Crystal record: SnNb3C2Ge2 (Pmm2)

SnNb3C2Ge2 was modelled from SnSi3C2Ge2 (Pmm2; itself made from SiGe by substitution) by replacing Si by Nb.

Method
We optimised the atoms and lattice with plane-wave PBEsol in our DFT code, keeping the symmetry. For comparison we relaxed it with the hybrid HSE06 (our DFT code).

Computing times, on virtual CPUs of a shared AMD EPYC server
Method | k-points | One run
PBEsol (our DFT code) | 11×10×3 | 71 s on 1 CPU
HSE06 (our DFT code) | 9×8×3 | 84 s on 6 CPUs
One run is the wall time to compute the 8-atom cell from scratch, at fixed geometry with those k-points, plus any analysis of its bands, orbitals and charges, which differs between methods.

The cell's proportions changed by 54% as it relaxed. A machine-learned potential finds that this structure, once disturbed, distorts and gains at least 185 meV per atom. The formation energy's elemental references include diamond-cubic C. HSE06 tends to make a metal's bands too wide and its moments too large, so a GGA is often nearer to measurement. The density of states is a broadened average over interpolated bands, and can be 20% or more from the value at the Fermi level itself.

Properties
Property | Method and value
Formation energy (eV/atom) | PBEsol gives 0.422, HSE06 gives 0.420
Volume per atom (Å³) | PBEsol gives 18.08, HSE06 gives 18.61
Density of states at E_F (states/eV per atom) | PBEsol gives 0.62, HSE06 gives 0.52
Highest phonon at Γ (cm⁻¹) | PBEsol gives 694

It has no band gap in PBEsol, and the states at the Fermi level are mainly Nb d. It has none in HSE06 either. Local-orbital PBEsol in the program CP2K has no result, as its relaxation didn't settle in 14 steps. r2SCAN in our DFT code has no result, as it relaxes the crystal to another structure.

Stability
At 0 K, PBEsol finds it unstable, with imaginary vibration at the zone centre (down to 54i cm⁻¹). In PBEsol it is unstable against its elements.

Structure
data_SnNb3C2Ge2
_symmetry_space_group_name_H-M 'Pmm2'
_symmetry_Int_Tables_number 25
_cell_length_a 3.156
_cell_length_b 3.315
_cell_length_c 13.826
_cell_angle_alpha 90
_cell_angle_beta 90
_cell_angle_gamma 90
loop_
_atom_site_label
_atom_site_fract_x
_atom_site_fract_y
_atom_site_fract_z
C1 0.5 0 0.1326
C2 0.5 0 0.6279
Nb1 0.5 0.5 0.2168
Nb2 0 0 0.5382
Nb3 0.5 0.5 0.7119
Ge1 0 0.5 0.3785
Ge2 0 0.5 0.8676
Sn1 0 0 0.0264